Relaxed structures: SnGe

Films of SnGe with (110) faces were cut to different thicknesses. Hydrogen caps every broken bond. The in-plane lattice was held at the bulk's, and all atoms relaxed.

The (110) surface of SnGe (F-43m), 4.4 Å film, hydrogen-capped, relaxed in PBE (VASP):
8
Lattice="4.3945 0 0 0 6.2147 0 0 0 18.0518" pbc="T T F"
H 2.197 2.15 6.533
H 0 5.517 6.726
Sn 2.197 3.135 7.964
Ge 0 4.625 7.999
Sn 0 0.028 10.088
Ge 2.197 1.518 10.053
H 2.197 2.409 11.326
H 0 5.257 11.518

The (110) surface of SnGe (F-43m), 6.6 Å film, hydrogen-capped, relaxed in PBE (VASP):
10
Lattice="4.3945 0 0 0 6.2147 0 0 0 20.2458" pbc="T T F"
H 2.197 2.134 6.552
H 0 5.517 6.717
Sn 2.197 3.132 7.977
Ge 0 4.633 7.998
Sn 0 0.018 10.123
Ge 2.197 1.557 10.123
Ge 0 4.633 12.248
Sn 2.197 3.132 12.269
H 0 5.517 13.529
H 2.197 2.134 13.694

The (110) surface of SnGe (F-43m), 8.8 Å film, hydrogen-capped, relaxed in PBE (VASP):
12
Lattice="4.3945 0 0 0 6.2147 0 0 0 22.4398" pbc="T T F"
H 2.197 2.137 6.547
H 0 5.518 6.724
Sn 2.197 3.129 7.977
Ge 0 4.63 8.003
Sn 0 0.01 10.137
Ge 2.197 1.556 10.129
Sn 2.197 3.118 12.303
Ge 0 4.664 12.311
Ge 2.197 1.522 14.437
Sn 0 0.022 14.462
H 2.197 2.411 15.716
H 0 5.244 15.893

The (110) surface of SnGe (F-43m), 11.0 Å film, hydrogen-capped, relaxed in PBE (VASP):
14
Lattice="4.3945 0 0 0 6.2147 0 0 0 24.6338" pbc="T T F"
H 2.197 2.133 6.549
H 0 5.518 6.719
Sn 2.197 3.129 7.977
Ge 0 4.63 8
Sn 0 0.01 10.136
Ge 2.197 1.556 10.132
Sn 2.197 3.112 12.317
Ge 0 4.666 12.317
Sn 0 0.01 14.498
Ge 2.197 1.556 14.502
Ge 0 4.63 16.634
Sn 2.197 3.129 16.656
H 0 5.518 17.914
H 2.197 2.133 18.084
